Relaxed structures: Mo4Cr3WMn4Al4

In Mo4Cr3WMn4Al4, every Al atom was replaced by Mg, Si, Ga or In. Each began in the structure of Mo4Cr3WMn4Al4, and the atoms and the lattice relaxed within its symmetry.

Mo4Cr3WMn4Al4 (P-43m), spin-polarized, relaxed in r2SCAN (VASP) (doubtful):
{"group": "P-43m", "cell": {"a": 6.15}, "sites": [["Al", "4e", 0.2533, 0.2533, 0.7467], ["Cr", "3c", 0, 0.5, 0.5], ["Mn", "1b", 0.5, 0.5, 0.5], ["Mn", "3d", 0, 0, 0.5], ["Mo", "4e", 0.251, 0.251, 0.251], ["W", "1a", 0, 0, 0]]}

Mo4Cr3WMn4Mg4 (P-43m), spin-polarized, relaxed in r2SCAN (VASP) (doubtful):
{"group": "P-43m", "cell": {"a": 6.316}, "sites": [["Cr", "3c", 0, 0.5, 0.5], ["Mg", "4e", 0.2536, 0.2536, 0.7464], ["Mn", "1b", 0.5, 0.5, 0.5], ["Mn", "3d", 0, 0, 0.5], ["Mo", "4e", 0.2459, 0.2459, 0.2459], ["W", "1a", 0, 0, 0]]}

Mo4Cr3WMn4Si4 (P-43m), relaxed in r2SCAN (VASP):
{"group": "P-43m", "cell": {"a": 5.853}, "sites": [["Cr", "3c", 0, 0.5, 0.5], ["Mn", "1b", 0.5, 0.5, 0.5], ["Mn", "3d", 0, 0, 0.5], ["Mo", "4e", 0.256, 0.256, 0.256], ["Si", "4e", 0.2539, 0.2539, 0.7461], ["W", "1a", 0, 0, 0]]}

Mo4Cr3WMn4Ga4 (P-43m), spin-polarized, relaxed in r2SCAN (VASP) (doubtful):
{"group": "P-43m", "cell": {"a": 6.158}, "sites": [["Cr", "3c", 0, 0.5, 0.5], ["Ga", "4e", 0.254, 0.254, 0.746], ["Mn", "1b", 0.5, 0.5, 0.5], ["Mn", "3d", 0, 0, 0.5], ["Mo", "4e", 0.2504, 0.2504, 0.2504], ["W", "1a", 0, 0, 0]]}

Mo4Cr3WMn4In4 (P-43m), spin-polarized, relaxed in r2SCAN (VASP) (doubtful):
{"group": "P-43m", "cell": {"a": 6.41}, "sites": [["Cr", "3c", 0, 0.5, 0.5], ["In", "4e", 0.2547, 0.2547, 0.7453], ["Mn", "1b", 0.5, 0.5, 0.5], ["Mn", "3d", 0, 0, 0.5], ["Mo", "4e", 0.2456, 0.2456, 0.2456], ["W", "1a", 0, 0, 0]]}

Mo4Cr3WMn4Ga4 (P-43m), held on the lattice of Mo4Cr3WMn4Al4, spin-polarized, relaxed in PBEsol (our DFT code):
{"group": "P-43m", "cell": {"a": 5.944}, "sites": [["Cr", "3c", 0, 0.5, 0.5], ["Ga", "4e", 0.2549, 0.2549, 0.7451], ["Mn", "1b", 0.5, 0.5, 0.5], ["Mn", "3d", 0, 0, 0.5], ["Mo", "4e", 0.2537, 0.2537, 0.2537], ["W", "1a", 0, 0, 0]]}

Mo4Cr3WMn4Ga4 (P-43m), held on the lattice of Mo4Cr3WMn4Al4, spin-polarized, relaxed in r2SCAN (VASP) (doubtful):
{"group": "P-43m", "cell": {"a": 6.15}, "sites": [["Cr", "3c", 0, 0.5, 0.5], ["Ga", "4e", 0.2541, 0.2541, 0.7459], ["Mn", "1b", 0.5, 0.5, 0.5], ["Mn", "3d", 0, 0, 0.5], ["Mo", "4e", 0.2505, 0.2505, 0.2505], ["W", "1a", 0, 0, 0]]}
